Relaxed structures: YF3

The crystal structure of YF3 was changed from Pm-3m to R32 or R-3c. The composition was held, and the atoms and the lattice relaxed within each structure's symmetry.

YF3 (Pm-3m), started as Pm-3m, relaxed in RPBE (GPAW):
{"group": "Pm-3m", "cell": {"a": 4.404}, "sites": [["F", "3d", 0, 0, 0.5], ["Y", "1a", 0, 0, 0]]}

YF3 (R-3c), relaxed in PBEsol (VASP):
{"group": "R-3c", "cell": {"a": 6.121, "c": 15.003}, "sites": [["F", "18e", 0, 0.4889, 0.25], ["Y", "6b", 0, 0, 0]]}
